Hexagonal Mn3Pd3AsP2 from first principles

This crystal was built from Mn3Ni3AsP2 (P-6; itself made from MnNiP by substitution) by replacing Ni by Pd.

How was it computed?
PBEsol: plane-wave DFT (VASP), gave the structure
PET-OMat-S: machine-learned potential, relaxed for itself
MS2: meta-GGA DFT (VASP), at the PBEsol geometry
LDA: plane-wave DFT (Quantum ESPRESSO), at the PBEsol geometry

Computing times, on virtual CPUs of a shared server
Method | k-points | One run
PBEsol (VASP) | 6×6×9 | not given
LDA (Quantum ESPRESSO) | 6×6×9 | 3.7 min on 4 CPUs
MS2 (VASP) | 6×6×9 | not given
PET-OMat-S | n/a | under 1 s on 1 CPU
One run is the wall time to compute the 9-atom cell from scratch, at fixed geometry with those k-points, plus any analysis of its bands, orbitals and charges, which differs between methods.

The density of states is a broadened average over interpolated bands, and can be 20% or more from the value at the Fermi level itself. The formation energy's elemental references include antiferromagnetic fcc Mn and orthorhombic P. The spins were started parallel, and another order may lie lower.

Where are the atoms?
data_Mn3Pd3AsP2
_symmetry_space_group_name_H-M 'P-6'
_symmetry_Int_Tables_number 174
_cell_length_a 6.358
_cell_length_b 6.358
_cell_length_c 3.584
_cell_angle_alpha 90
_cell_angle_beta 90
_cell_angle_gamma 120
loop_
_atom_site_label
_atom_site_fract_x
_atom_site_fract_y
_atom_site_fract_z
P1 0.6667 0.3333 0
P2 0.3333 0.6667 0.5
Mn1 0.2767 0.3497 0
Pd1 0.4116 0.068 0.5
As1 0 0 0.5

What is known of its stability?
At 0 K, PET-OMat-S finds no imaginary vibration in a supercell of 72 atoms.

What does the calculation predict?
Formation energy (eV/atom): PBEsol gives −0.336, PET-OMat-S gives −0.351
Spin moment per atom (μB): PBEsol gives 1.08, MS2 gives 1.24, LDA gives 1.02
Volume per atom (Å³): PBEsol gives 13.94, PET-OMat-S gives 14.71
Bulk modulus (GPa): PET-OMat-S gives 95
Density of states at E_F (states/eV per atom): PBEsol gives 0.74, MS2 gives 0.43, LDA gives 0.82

It has no band gap in PBEsol.